Crystal record: PdRh2Al3 (P-3m1)

PdRh2Al3 was derived from RhAl (Pm-3m) by replacing 33.3% of the Rh by Pd in an ordered pattern.

We optimised the atoms and lattice with plane-wave r2SCAN in VASP, keeping the symmetry. For comparison we relaxed it with the machine-learned potential PET-OMAD-S, TM (VASP) and LDA (Quantum ESPRESSO).

Computing times, on virtual CPUs of a shared Intel Xeon server
Method | k-points | One run
r2SCAN (VASP) | 10×10×7 | not given
LDA (Quantum ESPRESSO) | 10×10×7 | 86 s on 4 CPUs
TM (VASP) | 10×10×7 | not given
PET-OMAD-S | n/a | under 1 s on 1 CPU
PBEsol+DMFT (w2dynamics) | 12×12×8 | not given
One run is the wall time to compute the 6-atom cell from scratch, at fixed geometry with those k-points, plus any analysis of its bands, orbitals and charges, which differs between methods. DMFT's k-points and times are for primitive cells, which can have fewer atoms, and one run covers its bands and all the iterations of its loop.

A machine-learned potential finds that this structure, once disturbed, distorts and gains at least 5 meV per atom. TM is Tao and Mo's meta-GGA, which comes from an expansion of the density matrix. The density of states is a broadened average over interpolated bands, and can be 20% or more from the value at the Fermi level itself.

The crystal is trigonal (P-3m1). Its primitive cell in POSCAR format:
PdRh2Al3
1.0
3.0029 0 3.0029
0 3.0029 3.0029
-3.0067 -3.0067 3.0067
Al Pd Rh
3 1 2
Direct
0.3333 0.3333 0.827
0.6667 0.6667 0.173
0 0 0.5
0 0 0
0.3333 0.3333 0.3332
0.6667 0.6667 0.6668

At 0 K, PBEsol in the program VASP finds it unstable against strain.

Formation energy (eV/atom): r2SCAN gives −1.035, PET-OMAD-S gives −0.994, TM gives −0.951, LDA gives −0.999
Volume per atom (Å³): r2SCAN gives 13.56, PET-OMAD-S gives 13.41, TM gives 13.49, LDA gives 13.17
Density of states within 0.4 eV of E_F (states/eV per atom): r2SCAN gives 0.47, TM gives 0.49, LDA gives 0.48

It has no band gap in r2SCAN. Dynamical mean-field theory (PBEsol+DMFT in w2dynamics; U = 5.1 eV and J = 0.7 eV on Pd d; U = 4.5 eV and J = 0.67 eV on Rh d) describes the paramagnet at 600 K. Such results depend on U and J. The paramagnet is a Fermi liquid. It has a mass enhancement of 1.1 and no large unscreened d moment.